Relaxed structures: HfGeO4

In HfGeO4, one Hf atom in 4 was replaced by Mn, Sr or Ru. All runs used one cell of 24 atoms, in which the atoms and the lattice relaxed.

HfGeO4 (I41/a), relaxed in HSEsol:
{"group": "I4_1/a", "origin": 2, "cell": {"a": 4.821, "c": 10.408}, "sites": [["Ge", "4a", 0, 0.25, 0.125], ["Hf", "4b", 0, 0.25, 0.625], ["O", "16f", 0.1721, 0.0177, 0.7924]]}

Mn substituting for Hf in HfGeO4 (I41/a), 1 in 4, spin-polarized, relaxed in r2SCAN:
24
Lattice="-2.3686 -2.4115 -5.3011 -2.3686 -2.4115 5.3011 -4.7834 4.8694 0" pbc="T T T"
O -3.435 -0.775 -4.454
O -6.01 0.964 -4.367
Ge -4.749 -2.4 -2.56
Hf -7.14 0.035 -2.644
Ge -4.772 2.446 -2.622
O -3.82 -1.004 -1.87
O -5.618 1.17 -1.749
O -6.229 -1.092 -0.884
O -8.052 1.162 -0.884
O -1.509 -1.239 -0.772
O -3.252 1.263 -0.772
Ge -7.129 -2.3 0.025
Hf -0.094 -0.053 -0.018
Hf -4.666 0.076 -0.018
Ge -7.152 2.369 0.025
O -3.694 -1.613 0.847
O -5.902 1.518 0.934
O -5.831 -0.869 1.818
O -1.125 -0.839 1.808
O -8.45 0.939 1.818
O -3.636 0.862 1.808
Mn -4.749 -2.4 2.245
O -3.309 -1.384 3.431
O -6.294 1.311 3.552

Mn substituting for Hf in HfGeO4 (I41/a), 1 in 4, spin-polarized, relaxed in PBEsol:
24
Lattice="-2.3653 -2.4099 -5.2767 -2.3653 -2.4099 5.2767 -4.7806 4.87 0" pbc="T T T"
O -3.426 -0.784 -4.426
O -6.003 0.982 -4.33
Hf -7.133 0.038 -2.634
Ge -4.768 2.448 -2.604
Ge -4.743 -2.397 -2.532
O -3.798 -0.984 -1.858
O -5.624 1.165 -1.726
O -6.202 -1.099 -0.899
O -8.065 1.174 -0.899
O -1.49 -1.252 -0.788
O -3.266 1.277 -0.788
Ge -7.12 -2.295 0.031
Hf -0.097 -0.052 -0.015
Hf -4.658 0.077 -0.015
Ge -7.147 2.37 0.031
O -3.694 -1.601 0.85
O -5.899 1.503 0.947
O -5.82 -0.878 1.796
O -1.126 -0.848 1.788
O -3.629 0.873 1.788
O -8.447 0.954 1.796
Mn -4.743 -2.397 2.241
O -3.323 -1.401 3.419
O -6.278 1.32 3.551

Mn substituting for Hf in HfGeO4 (I41/a), 1 in 4, spin-polarized, relaxed in r2SCAN+rVV10:
24
Lattice="-2.3647 -2.4077 -5.2763 -2.3647 -2.4077 5.2763 -4.7716 4.8579 0" pbc="T T T"
O -3.428 -0.775 -4.429
O -5.996 0.958 -4.343
Hf -7.126 0.032 -2.632
Ge -4.761 2.44 -2.607
Ge -4.74 -2.397 -2.544
O -3.812 -1.001 -1.858
O -5.608 1.166 -1.735
O -6.213 -1.097 -0.885
O -8.038 1.161 -0.885
O -1.507 -1.235 -0.78
O -3.244 1.256 -0.78
Ge -7.116 -2.302 0.023
Hf -0.094 -0.051 -0.017
Hf -4.657 0.072 -0.017
Ge -7.135 2.366 0.023
O -3.687 -1.611 0.847
O -5.891 1.513 0.933
O -5.818 -0.868 1.808
O -1.125 -0.839 1.794
O -8.434 0.932 1.808
O -3.625 0.86 1.794
Mn -4.74 -2.397 2.245
O -3.304 -1.385 3.419
O -6.278 1.305 3.542

Mn substituting for Hf in HfGeO4 (I41/a), 1 in 4, spin-polarized, relaxed in HSE06:
24
Lattice="-2.3651 -2.4095 -5.2992 -2.3651 -2.4095 5.2992 -4.7776 4.8666 0" pbc="T T T"
O -3.425 -0.766 -4.451
O -5.999 0.966 -4.362
Ge -4.742 -2.398 -2.561
Hf -7.131 0.036 -2.643
Ge -4.766 2.445 -2.62
O -3.813 -1.005 -1.876
O -5.61 1.173 -1.747
O -6.22 -1.091 -0.883
O -8.041 1.162 -0.883
O -1.507 -1.244 -0.764
O -3.247 1.267 -0.764
Ge -7.12 -2.292 0.027
Hf -0.095 -0.055 -0.02
Hf -4.659 0.079 -0.02
Ge -7.142 2.364 0.027
O -3.694 -1.619 0.848
O -5.897 1.515 0.937
O -5.825 -0.872 1.819
O -1.124 -0.837 1.806
O -8.437 0.944 1.819
O -3.63 0.86 1.806
Mn -4.742 -2.398 2.23
O -3.306 -1.381 3.424
O -6.287 1.308 3.552

Mn substituting for Hf in HfGeO4 (I41/a), 1 in 4, spin-polarized, relaxed in HSEsol:
24
Lattice="-2.3501 -2.3954 -5.239 -2.3501 -2.3954 5.239 -4.7405 4.8313 0" pbc="T T T"
O -3.401 -0.763 -4.393
O -5.953 0.956 -4.305
Hf -7.081 0.03 -2.614
Ge -4.73 2.426 -2.586
Ge -4.71 -2.385 -2.523
O -3.782 -0.996 -1.85
O -5.573 1.161 -1.717
O -6.17 -1.096 -0.884
O -7.991 1.157 -0.884
O -1.496 -1.236 -0.773
O -3.225 1.257 -0.773
Ge -7.072 -2.287 0.024
Hf -0.095 -0.052 -0.018
Hf -4.626 0.072 -0.018
Ge -7.089 2.348 0.024
O -3.67 -1.612 0.846
O -5.858 1.5 0.934
O -5.781 -0.87 1.795
O -1.122 -0.833 1.777
O -8.38 0.931 1.795
O -3.599 0.853 1.777
Mn -4.71 -2.385 2.218
O -3.288 -1.379 3.389
O -6.238 1.295 3.522

Sr substituting for Hf in HfGeO4 (I41/a), 1 in 4, spin-polarized, relaxed in r2SCAN:
24
Lattice="-2.4734 -2.4389 -5.435 -2.4734 -2.4389 5.435 -4.9633 4.8941 0" pbc="T T T"
O -3.788 -0.932 -4.584
O -6.373 0.81 -4.566
Ge -4.951 -2.435 -2.71
Sr -2.478 0.004 -2.698
O -5.774 1.088 -1.932
O -4.246 -1.243 -1.632
O -6.689 -1.082 -0.883
O -8.176 1.107 -0.883
O -1.461 -1.248 -0.81
O -3.494 1.256 -0.81
Hf -4.908 -0.044 -0.008
Ge -7.393 2.449 0.017
Ge -2.525 2.453 0.017
O -3.641 -1.499 0.851
O -6.019 1.653 0.869
O -6.223 -0.695 1.612
O -8.642 0.719 1.612
O -1.104 -0.802 1.919
O -3.851 0.81 1.919
Ge -7.433 0.012 2.69
Hf -4.959 2.451 2.712
O -6.617 1.376 3.503
O -3.182 -1.188 3.803
Hf -2.521 -2.387 5.427

Sr substituting for Hf in HfGeO4 (I41/a), 1 in 4, spin-polarized, relaxed in PBEsol:
24
Lattice="-2.4726 -2.4415 -5.3701 -2.4726 -2.4415 5.3701 -4.9688 4.9065 0" pbc="T T T"
O -3.804 -0.964 -4.514
O -6.368 0.825 -4.491
Sr -2.479 0.006 -2.666
O -5.785 1.08 -1.879
O -4.232 -1.243 -1.61
O -6.672 -1.081 -0.888
O -8.199 1.116 -0.888
O -1.442 -1.272 -0.832
O -3.515 1.283 -0.832
Hf -4.928 -0.023 -0.009
Ge -7.402 2.449 0.017
Ge -2.524 2.469 0.017
O -3.626 -1.466 0.857
O -6.031 1.652 0.879
O -6.231 -0.716 1.595
O -8.64 0.751 1.595
O -1.088 -0.808 1.873
O -3.869 0.819 1.873
Ge -7.436 0.018 2.683
Ge -2.479 0.006 2.669
Hf -4.963 2.459 2.679
O -6.613 1.397 3.491
O -3.198 -1.186 3.76
Hf -2.501 -2.407 5.361

Sr substituting for Hf in HfGeO4 (I41/a), 1 in 4, spin-polarized, relaxed in r2SCAN+rVV10:
24
Lattice="-2.4693 -2.4344 -5.4029 -2.4693 -2.4344 5.4029 -4.9543 4.8844 0" pbc="T T T"
O -3.788 -0.938 -4.548
O -6.358 0.81 -4.536
Sr -2.473 0.004 -2.683
O -5.764 1.078 -1.91
O -4.232 -1.247 -1.62
O -6.672 -1.08 -0.881
O -8.167 1.104 -0.881
O -1.455 -1.256 -0.819
O -3.492 1.264 -0.819
Hf -4.903 -0.039 -0.01
Ge -7.385 2.442 0.014
Ge -2.516 2.451 0.014
O -3.628 -1.489 0.855
O -6.012 1.648 0.867
O -6.215 -0.694 1.606
O -8.625 0.717 1.606
O -1.099 -0.802 1.899
O -3.848 0.81 1.899
Ge -7.42 0.012 2.69
Ge -2.473 0.004 2.698
Hf -4.95 2.446 2.697
O -6.606 1.38 3.493
O -3.184 -1.18 3.783
Hf -2.513 -2.387 5.393

Sr substituting for Hf in HfGeO4 (I41/a), 1 in 4, spin-polarized, relaxed in HSEsol:
24
Lattice="-2.449 -2.4163 -5.401 -2.449 -2.4163 5.401 -4.9224 4.8568 0" pbc="T T T"
O -6.348 0.791 -4.55
O -3.764 -0.917 -4.531
Ge -4.904 -2.41 -2.695
Sr -2.455 0.006 -2.677
O -5.724 1.086 -1.932
O -4.212 -1.246 -1.597
O -6.66 -1.022 -0.866
O -8.07 1.058 -0.866
O -1.458 -1.236 -0.813
O -3.453 1.248 -0.813
Hf -4.838 -0.041 -0.004
Hf -0.072 0.053 -0.004
Ge -7.327 2.444 0.027
Ge -2.506 2.425 0.027
O -3.595 -1.487 0.87
O -5.934 1.661 0.851
O -6.172 -0.685 1.573
O -8.558 0.721 1.573
O -1.094 -0.793 1.908
O -3.817 0.805 1.908
Ge -7.365 0.018 2.656
Hf -4.916 2.434 2.682
O -6.558 1.366 3.469
O -3.147 -1.158 3.804

Ru substituting for Hf in HfGeO4 (I41/a), 1 in 4, spin-polarized, relaxed in r2SCAN:
24
Lattice="-2.4465 -2.4129 -5.2703 -2.4465 -2.4129 5.2703 -4.8547 4.7868 0" pbc="T T T"
O -3.649 -0.931 -4.44
O -6.17 0.816 -4.42
Hf -7.311 -0.029 -2.631
Ru -2.437 -0.01 -2.33
O -4.066 -1.135 -1.777
O -5.722 1.113 -1.78
O -6.476 -1.133 -0.867
O -1.602 -1.103 -0.895
O -8.146 1.074 -0.867
O -3.272 1.083 -0.895
Hf -4.869 -4.779 0.013
Ge -7.308 -2.419 0.002
Ge -2.459 -2.426 0.002
Hf -4.898 -0.066 0.013
O -3.671 -1.501 0.83
O -6.005 1.538 0.85
O -5.983 -0.922 1.773
O -1.11 -0.854 1.757
O -3.763 0.835 1.757
O -8.639 0.864 1.773
Ge -2.437 -0.01 2.55
Ge -7.311 -0.029 2.595
O -3.255 -1.298 3.494
O -6.453 1.241 3.491

Ru substituting for Hf in HfGeO4 (I41/a), 1 in 4, spin-polarized, relaxed in PBEsol:
24
Lattice="-2.4447 -2.4109 -5.2481 -2.4447 -2.4109 5.2481 -4.8539 4.7857 0" pbc="T T T"
O -3.663 -0.951 -4.404
O -6.16 0.839 -4.382
Hf -7.308 -0.027 -2.616
Ru -2.436 -0.009 -2.314
O -4.049 -1.133 -1.761
O -5.73 1.118 -1.758
O -6.46 -1.125 -0.873
O -1.587 -1.103 -0.904
O -8.155 1.07 -0.873
O -3.285 1.085 -0.904
Hf -4.872 -4.779 0.008
Ge -7.304 -2.412 -0.001
Hf -4.889 -0.061 0.008
Ge -7.311 2.358 -0.001
O -3.653 -1.478 0.844
O -6.01 1.517 0.866
O -1.1 -0.867 1.736
O -3.772 0.849 1.736
O -5.963 -0.942 1.761
O -8.652 0.888 1.761
Ge -2.436 -0.009 2.522
Ge -7.308 -0.027 2.571
O -3.267 -1.296 3.487
O -6.44 1.239 3.49

Ru substituting for Hf in HfGeO4 (I41/a), 1 in 4, spin-polarized, relaxed in r2SCAN+rVV10:
24
Lattice="-2.4407 -2.4074 -5.2477 -2.4407 -2.4074 5.2477 -4.8457 4.7787 0" pbc="T T T"
O -3.64 -0.926 -4.411
O -6.155 0.819 -4.396
Hf -7.295 -0.027 -2.62
Ru -2.432 -0.009 -2.33
O -4.055 -1.134 -1.765
O -5.71 1.113 -1.768
O -6.461 -1.13 -0.867
O -1.597 -1.102 -0.894
O -8.13 1.075 -0.867
O -3.267 1.084 -0.894
Hf -4.859 -4.77 0.011
Ge -7.291 -2.413 0.002
Ge -2.454 -2.42 0.002
Hf -4.886 -0.062 0.011
O -3.664 -1.499 0.837
O -5.995 1.534 0.852
O -1.108 -0.854 1.745
O -3.755 0.836 1.745
O -5.968 -0.92 1.762
O -8.622 0.866 1.762
Ge -2.432 -0.009 2.538
Ge -7.295 -0.027 2.583
O -3.249 -1.292 3.483
O -6.44 1.24 3.48

Ru substituting for Hf in HfGeO4 (I41/a), 1 in 4, spin-polarized, relaxed in HSE06:
24
Lattice="-2.4441 -2.4078 -5.2699 -2.4441 -2.4078 5.2699 -4.8477 4.7746 0" pbc="T T T"
O -3.65 -0.932 -4.448
O -6.158 0.816 -4.417
Hf -7.302 -0.031 -2.628
Ru -2.434 -0.01 -2.319
O -4.055 -1.129 -1.787
O -5.717 1.114 -1.775
O -6.468 -1.137 -0.867
O -1.605 -1.094 -0.9
O -8.136 1.075 -0.867
O -3.263 1.073 -0.9
Hf -4.864 -4.765 0.015
Ge -7.304 -2.418 -0.001
Hf -4.892 -0.071 0.015
Ge -7.3 2.357 -0.001
O -3.662 -1.496 0.822
O -6.002 1.53 0.853
O -5.972 -0.93 1.786
O -1.112 -0.854 1.755
O -3.756 0.833 1.755
O -8.632 0.869 1.786
Ge -2.434 -0.01 2.548
Ge -7.302 -0.031 2.595
O -3.257 -1.299 3.483
O -6.443 1.232 3.495

Ru substituting for Hf in HfGeO4 (I41/a), 1 in 4, spin-polarized, relaxed in HSEsol:
24
Lattice="-2.4258 -2.3906 -5.2124 -2.4258 -2.3906 5.2124 -4.8176 4.7469 0" pbc="T T T"
O -3.624 -0.922 -4.382
O -6.11 0.82 -4.358
Hf -7.252 -0.026 -2.6
Ru -2.417 -0.009 -2.313
O -4.022 -1.122 -1.761
O -5.678 1.112 -1.747
O -6.42 -1.127 -0.865
O -1.593 -1.087 -0.896
O -8.083 1.075 -0.865
O -3.242 1.07 -0.896
Hf -4.831 -4.735 0.012
Ge -7.252 -2.4 0
Ge -2.435 -2.398 0
Hf -4.856 -0.063 0.012
O -3.636 -1.486 0.831
O -5.968 1.519 0.854
O -1.105 -0.851 1.727
O -3.729 0.834 1.727
O -5.928 -0.921 1.761
O -8.576 0.87 1.761
Ge -2.417 -0.009 2.518
Ge -7.252 -0.026 2.563
O -3.239 -1.286 3.452
O -6.4 1.227 3.465
